Relaxed structures: MoI3

One point defect at a time was put into MoI3: Mo-on-I antisite (site 2 of 4); I vacancy (site 3 of 4); Mo interstitial. The perfect cell has 32 atoms. Its lattice was held, and the atoms relaxed.

MoI3 (Pmmn), spin-polarized, relaxed in r2SCAN+rVV10:
{"group": "Pmmn", "origin": 2, "cell": {"a": 6.522, "b": 12.359, "c": 7.136}, "sites": [["I", "2a", 0.25, 0.25, 0.9207], ["I", "2b", 0.25, 0.75, 0.4435], ["I", "4e", 0.25, 0.0872, 0.4083], ["I", "4e", 0.25, 0.5948, 0.9093], ["Mo", "4f", 0.0175, 0.25, 0.2458]]}

MoI3 (Pmmn), spin-polarized, relaxed in rVV10:
{"group": "Pmmn", "origin": 2, "cell": {"a": 6.485, "b": 12.321, "c": 7.121}, "sites": [["I", "2a", 0.25, 0.25, 0.9057], ["I", "2b", 0.25, 0.75, 0.4453], ["I", "4e", 0.25, 0.081, 0.4105], ["I", "4e", 0.25, 0.594, 0.9133], ["Mo", "4f", 0.0296, 0.25, 0.2425]]}

A neutral Mo-on-I antisite (site 2 of 4) in MoI3 (Pmmn), 32-atom cell, spin-polarized, relaxed in r2SCAN+rVV10:
32
Lattice="-6.5216 0 -7.1357 6.5216 0 -7.1357 0 -12.3586 0" pbc="T T T"
I 0.015 -8.111 -13.61
I 0.015 -4.247 -13.61
I 0.893 0 -13.277
I -0.026 -6.179 -10.294
I 0.006 -10.478 -9.864
I 0.006 -1.881 -9.864
Mo 1.944 0 -9.354
Mo -4.649 0 -8.782
Mo -1.857 0 -8.789
I -3.252 -10.108 -8.04
I -3.252 -2.251 -8.04
I 3.279 -10.452 -7.815
I 3.279 -1.907 -7.815
I -3.269 -6.179 -7.684
I 3.251 -6.179 -7.723
I -0.033 -8.113 -6.472
I -0.033 -4.246 -6.472
I -0.851 0 -6.168
Mo -4.792 -6.179 -5.36
Mo -1.747 -6.179 -5.359
Mo 1.715 -6.179 -5.412
Mo 4.789 -6.179 -5.413
I 3.252 -8.197 -4.308
I 3.252 -4.162 -4.308
I -3.271 -8.212 -4.203
I -3.271 -4.147 -4.203
Mo -3.277 0 -4.097
I 3.259 0 -4.086
I 0.008 -6.179 -3.158
I 0.006 -10.474 -2.709
I 0.006 -1.884 -2.709
Mo -1.918 0 -2.212

A neutral Mo-on-I antisite (site 2 of 4) in MoI3 (Pmmn), 32-atom cell, spin-polarized, relaxed in rVV10 (doubtful):
32
Lattice="-6.4853 0 -7.1213 6.4853 0 -7.1213 0 -12.3214 0" pbc="T T T"
I 0.032 -8.091 -13.582
I 0.032 -4.231 -13.582
I 0.811 0 -13.281
I -0.025 -6.161 -10.262
I -0.043 -10.399 -9.877
I -0.043 -1.923 -9.877
Mo 1.895 0 -9.342
Mo -4.568 0 -8.766
Mo -1.914 0 -8.758
I -3.241 -10.009 -7.947
I -3.241 -2.312 -7.947
I 3.254 -10.428 -7.755
I 3.239 -6.161 -7.789
I 3.254 -1.893 -7.755
I -3.247 -6.161 -7.75
I -0.039 -8.091 -6.459
I -0.039 -4.231 -6.459
I -0.811 0 -6.153
Mo 1.795 -6.161 -5.404
Mo 4.684 -6.161 -5.403
Mo -4.67 -6.161 -5.337
Mo -1.825 -6.161 -5.337
I 3.239 -8.262 -4.29
I 3.239 -4.06 -4.29
I 3.245 0 -4.152
I -3.246 -8.269 -4.112
I -3.246 -4.053 -4.112
Mo -3.248 0 -4.081
I 0.017 -6.161 -3.142
I 0.053 -10.388 -2.764
I 0.053 -1.934 -2.764
Mo -1.88 0 -2.23

A neutral I vacancy (site 3 of 4) in MoI3 (Pmmn), 32-atom cell, spin-polarized, relaxed in r2SCAN+rVV10:
31
Lattice="-6.5216 0 -7.1357 6.5216 0 -7.1357 0 -12.3586 0" pbc="T T T"
I -0.01 -12.354 -13.71
I -0.09 -4.195 -13.673
I 0.201 -8.097 -13.578
Mo -1.606 -6.211 -12.506
I 0.189 -6.204 -10.322
I -0.004 -2.008 -10.051
I -0.012 -10.345 -10.039
Mo 1.516 -12.352 -8.891
Mo -1.528 -0.001 -8.891
I -3.265 -10.436 -7.778
I 3.252 -10.432 -7.782
I -3.203 -6.089 -7.798
I -3.269 -1.921 -7.786
I 3.248 -1.922 -7.786
I 3.237 -6.289 -7.612
I -0.005 -0.013 -6.571
I -0.023 -4.284 -6.484
I -0.176 -8.165 -6.404
Mo -4.665 -6 -5.479
Mo -1.793 -6.1 -5.417
Mo 1.626 -6.26 -5.34
I 3.29 -8.197 -4.221
I 3.237 -4.286 -4.222
I -3.208 -4.03 -4.24
I -3.27 -12.301 -3.976
I 3.256 -0.01 -3.973
I -0.161 -6.262 -3.142
I -0.002 -10.351 -2.901
I -0.007 -2 -2.92
Mo -1.534 -12.353 -1.755
Mo 1.519 0 -1.753

A neutral I vacancy (site 3 of 4) in MoI3 (Pmmn), 32-atom cell, spin-polarized, relaxed in rVV10:
31
Lattice="-6.4853 0 -7.1213 6.4853 0 -7.1213 0 -12.3214 0" pbc="T T T"
I -0.089 -4.232 -13.667
I 0 -0.015 -13.568
I 0.25 -8.09 -13.534
I 0.221 -6.197 -10.336
I 0.001 -2.076 -10.051
I 0.007 -10.218 -10.018
Mo -1.426 -12.311 -8.85
Mo 1.43 -12.313 -8.844
I -3.199 -5.991 -7.941
I -3.242 -1.908 -7.761
I 3.236 -1.932 -7.754
I -3.243 -10.391 -7.729
I 3.243 -10.407 -7.714
I 3.207 -6.342 -7.709
I -0.007 -4.282 -6.508
I -0.249 -8.156 -6.379
I 0 -0.022 -6.446
Mo -4.429 -6.033 -5.461
Mo 1.709 -6.261 -5.356
Mo 4.759 -6.219 -5.385
Mo -1.97 -6.102 -5.418
I -3.207 -3.849 -4.272
I 3.259 -8.269 -4.184
I 3.211 -4.203 -4.221
I 3.245 -12.319 -3.951
I -3.244 -12.225 -3.947
I -0.221 -6.248 -3.166
I -0.005 -10.228 -2.893
I 0.003 -2.072 -2.931
Mo -1.433 -12.317 -1.721
Mo 1.429 -12.314 -1.725

A neutral Mo interstitial in MoI3 (Pmmn), 32-atom cell, spin-polarized, relaxed in r2SCAN+rVV10:
33
Lattice="-6.5216 0 -7.1357 6.5216 0 -7.1357 0 -12.3586 0" pbc="T T T"
I 0.001 -4.469 -13.92
I -0.001 -0.229 -13.782
I 0.001 -8.204 -13.74
I -2.982 -12.328 -10.965
I 2.979 -12.328 -10.965
I 0 -2.667 -10.768
I 0.001 -6.325 -10.495
I -0.001 -9.987 -9.972
Mo -4.908 -0.02 -8.895
Mo 4.906 -0.019 -8.895
Mo -1.291 -12.063 -8.682
Mo 1.289 -12.062 -8.682
Mo -0.001 -1.613 -8.381
I -3.232 -6.237 -7.856
I 3.234 -6.237 -7.856
I -3.434 -10.367 -7.666
I 3.433 -10.366 -7.666
I -2.97 -1.86 -7.742
I 2.968 -1.859 -7.742
I 0.001 -8.106 -6.6
I 0.001 -4.268 -6.63
I -0.001 -12.02 -6.209
Mo -4.754 -6.281 -5.541
Mo 4.756 -6.28 -5.541
Mo -1.772 -6.226 -5.509
Mo 1.774 -6.225 -5.509
I -3.281 -4.239 -4.37
I 3.282 -4.239 -4.37
I -3.217 -8.234 -4.308
I 3.219 -8.233 -4.308
I 0.001 -6.18 -3.316
I -0.001 -1.996 -2.949
I -0.001 -10.417 -2.847

A neutral Mo interstitial in MoI3 (Pmmn), 32-atom cell, spin-polarized, relaxed in rVV10:
33
Lattice="-6.4853 0 -7.1213 6.4853 0 -7.1213 0 -12.3214 0" pbc="T T T"
I -0.001 -4.443 -13.917
I 0 -8.184 -13.734
I 0.001 -0.225 -13.646
I -0.001 -2.657 -10.775
I -0.001 -6.282 -10.478
I 0.001 -9.896 -10.013
Mo -1.261 -12.014 -8.656
Mo 1.262 -12.015 -8.656
Mo 0 -1.654 -8.332
I -3.211 -6.209 -7.933
I 3.209 -6.211 -7.933
I -3.009 -1.874 -7.697
I 3.011 -1.875 -7.698
I -3.438 -10.308 -7.639
I 3.44 -10.308 -7.64
I -0.001 -8.111 -6.607
I -0.001 -4.274 -6.627
I 0.002 -12 -6.135
Mo -4.661 -6.261 -5.541
Mo 4.66 -6.261 -5.541
Mo -1.833 -6.23 -5.508
Mo 1.832 -6.23 -5.508
I -3.209 -8.287 -4.262
I 3.208 -8.288 -4.262
I -3.247 -4.164 -4.332
I 3.245 -4.164 -4.332
I -3.477 -12.294 -3.831
I 3.479 -12.294 -3.83
I -0.001 -6.186 -3.301
I 0.001 -2.069 -2.953
I 0.001 -10.278 -2.888
Mo -1.487 -0.001 -1.741
Mo 1.489 0 -1.741
